Relaxed structures: ReFeNi

In ReFeNi, every Ni atom was replaced by Co, Pd or Pt. Each began in the structure of ReFeNi, and the atoms and the lattice relaxed within its symmetry.

ReFeNi (P3m1), spin-polarized, not the ground state, relaxed in PBEsol (our DFT code):
{"group": "P3m1", "cell": {"a": 2.609, "c": 6.181}, "sites": [["Fe", "1c", "2/3", "1/3", 0.3266], ["Ni", "1a", 0, 0, 0.009], ["Re", "1b", "1/3", "2/3", 0.6645]]}

ReFeNi (P3m1), spin-polarized, not the ground state, relaxed in WC (GPAW):
{"group": "P3m1", "cell": {"a": 2.616, "c": 6.203}, "sites": [["Fe", "1c", "2/3", "1/3", 0.326], ["Ni", "1a", 0, 0, 0.0085], ["Re", "1b", "1/3", "2/3", 0.6655]]}

ReFeNi (P3m1), spin-polarized, not the ground state, relaxed in r2SCAN (our DFT code) (doubtful):
{"group": "P3m1", "cell": {"a": 2.627, "c": 6.39}, "sites": [["Fe", "1c", "2/3", "1/3", 0.3189], ["Ni", "1a", 0, 0, 0.0066], ["Re", "1b", "1/3", "2/3", 0.6745]]}

ReFeNi (P3m1), spin-polarized, not the ground state, relaxed in HSE06 (our DFT code) (doubtful):
{"group": "P3m1", "cell": {"a": 2.673, "c": 6.371}, "sites": [["Fe", "1c", "2/3", "1/3", 0.3177], ["Ni", "1a", 0, 0, 0.0102], ["Re", "1b", "1/3", "2/3", 0.6721]]}

ReFeCo (P3m1), spin-polarized, relaxed in WC (GPAW):
{"group": "P3m1", "cell": {"a": 2.615, "c": 6.195}, "sites": [["Co", "1a", 0, 0, 0.0102], ["Fe", "1c", "2/3", "1/3", 0.3219], ["Re", "1b", "1/3", "2/3", 0.668]]}

ReFeCo (P3m1), spin-polarized, relaxed in r2SCAN (our DFT code) (doubtful):
{"group": "P3m1", "cell": {"a": 2.638, "c": 6.388}, "sites": [["Co", "1a", 0, 0, 0.0062], ["Fe", "1c", "2/3", "1/3", 0.3204], ["Re", "1b", "1/3", "2/3", 0.6735]]}

ReFeCo (P3m1), spin-polarized, relaxed in HSE06 (our DFT code) (doubtful):
{"group": "P3m1", "cell": {"a": 2.684, "c": 6.378}, "sites": [["Co", "1a", 0, 0, 0.0121], ["Fe", "1c", "2/3", "1/3", 0.3175], ["Re", "1b", "1/3", "2/3", 0.6704]]}

ReFePd (P3m1), not the ground state, relaxed in WC (GPAW) (doubtful):
{"group": "P3m1", "cell": {"a": 2.669, "c": 6.464}, "sites": [["Fe", "1c", "2/3", "1/3", 0.3443], ["Pd", "1a", 0, 0, 0.0088], ["Re", "1b", "1/3", "2/3", 0.6469]]}

ReFePd (P3m1), not the ground state, relaxed in r2SCAN (our DFT code) (doubtful):
{"group": "P3m1", "cell": {"a": 2.671, "c": 6.48}, "sites": [["Fe", "1c", "2/3", "1/3", 0.3454], ["Pd", "1a", 0, 0, 0.0093], ["Re", "1b", "1/3", "2/3", 0.6454]]}

ReFePd (P3m1), not the ground state, relaxed in HSE06 (our DFT code) (doubtful):
{"group": "P3m1", "cell": {"a": 2.659, "c": 6.463}, "sites": [["Fe", "1c", "2/3", "1/3", 0.3479], ["Pd", "1a", 0, 0, 0.008], ["Re", "1b", "1/3", "2/3", 0.6441]]}

ReFePt (P3m1), spin-polarized, not the ground state, relaxed in WC (GPAW):
{"group": "P3m1", "cell": {"a": 2.698, "c": 6.476}, "sites": [["Fe", "1c", "2/3", "1/3", 0.3427], ["Pt", "1a", 0, 0, 0.0094], ["Re", "1b", "1/3", "2/3", 0.6479]]}

ReFePt (P3m1), spin-polarized, not the ground state, relaxed in r2SCAN (our DFT code) (doubtful):
{"group": "P3m1", "cell": {"a": 2.716, "c": 6.642}, "sites": [["Fe", "1c", "2/3", "1/3", 0.3326], ["Pt", "1a", 0, 0, 0.0066], ["Re", "1b", "1/3", "2/3", 0.6608]]}

ReFePt (P3m1), spin-polarized, not the ground state, relaxed in HSE06 (our DFT code) (doubtful):
{"group": "P3m1", "cell": {"a": 2.785, "c": 6.395}, "sites": [["Fe", "1c", "2/3", "1/3", 0.3399], ["Pt", "1a", 0, 0, 0.0064], ["Re", "1b", "1/3", "2/3", 0.6537]]}

ReFePd (P3m1), held on the lattice of ReFeNi, relaxed in PBEsol (our DFT code):
{"group": "P3m1", "cell": {"a": 2.608, "c": 6.18}, "sites": [["Fe", "1c", "2/3", "1/3", 0.3409], ["Pd", "1a", 0, 0, 0.0104], ["Re", "1b", "1/3", "2/3", 0.6488]]}

ReFePd (P3m1), held on the lattice of ReFeNi, relaxed in WC (GPAW):
{"group": "P3m1", "cell": {"a": 2.616, "c": 6.209}, "sites": [["Fe", "1c", "2/3", "1/3", 0.3407], ["Pd", "1a", 0, 0, 0.0102], ["Re", "1b", "1/3", "2/3", 0.6491]]}

ReFePd (P3m1), held on the lattice of ReFeNi, relaxed in r2SCAN (our DFT code):
{"group": "P3m1", "cell": {"a": 2.627, "c": 6.39}, "sites": [["Fe", "1c", "2/3", "1/3", 0.3434], ["Pd", "1a", 0, 0, 0.01], ["Re", "1b", "1/3", "2/3", 0.6466]]}

ReFePd (P3m1), held on the lattice of ReFeNi, relaxed in HSE06 (our DFT code) (doubtful: a control may not isolate what it is meant to, or may not be quite as described):
{"group": "P3m1", "cell": {"a": 2.638, "c": 6.439}, "sites": [["Fe", "1c", "2/3", "1/3", 0.3469], ["Pd", "1a", 0, 0, 0.0084], ["Re", "1b", "1/3", "2/3", 0.6446]]}
